Computed properties of In4SnSe8 (R3m)

The starting structure is a calculated one, made by putting other elements into a structure from the Materials Project or the Crystallography Open Database and relaxing it with the learned potential PET-OMat.

Method
VASP relaxed the cell in r2SCAN, with PBE PAW potentials (Se, In_d, Sn_d), a 450 eV cutoff, Gaussian smearing of 0.1 eV. That geometry also served for the hybrid HSE06 (VASP). A copy was also relaxed with PBEsol (VASP) and the machine-learned potential PET-OMAD-S.

Computing times, on virtual CPUs of a shared Intel Xeon server
Method | k-points | One run
r2SCAN (VASP) | 5×5×5 | not given
r2SCAN (GPAW) | 5×5×5 | 14 min on 8 CPUs
PBEsol (VASP) | 5×5×5 | not given
HSE06 (VASP) | 3×3×3 | not given
PET-OMAD-S | n/a | under 1 s on 1 CPU
One run is the wall time to compute the 13-atom cell from scratch, at fixed geometry with those k-points, plus any analysis of its bands, orbitals and charges, which differs between methods.

The density of states is a broadened average over interpolated bands, and can be 20% or more from the value at the Fermi level itself.

Structure
The crystal is trigonal (R3m). Its primitive cell in fractional coordinates:
a, b, c = 7.953, 7.953, 7.953 Å; α, β, γ = 60.08°, 60.08°, 60.08°
Se 0.3809 0.3809 0.3809
Se 0.8658 0.8658 0.8658
Se 0.8696 0.4063 0.8696
Se 0.8696 0.8696 0.4063
Se 0.4063 0.8696 0.8696
Se 0.3848 0.8774 0.3848
Se 0.3848 0.3848 0.8774
Se 0.8774 0.3848 0.3848
In 0.9994 0.9994 0.9994
In 0.618 0.1616 0.618
In 0.618 0.618 0.1616
In 0.1616 0.618 0.618
Sn 0.6197 0.6197 0.6197

Stability
At 0 K, PET-OMAD-S finds a vibration that is very soft or unstable.

Properties
Band gap (eV): r2SCAN gives 0.08, HSE06 gives 0.41, PBEsol gives 0.00
Formation energy (eV/atom): r2SCAN gives −0.606, PBEsol gives −0.444, PET-OMAD-S gives −0.445
Volume per atom (Å³): r2SCAN gives 27.41, PBEsol gives 26.87, PET-OMAD-S gives 26.74
Bulk modulus (GPa): PET-OMAD-S gives 43
Density of states within 0.4 eV of E_F (states/eV per atom): PBEsol gives 0.39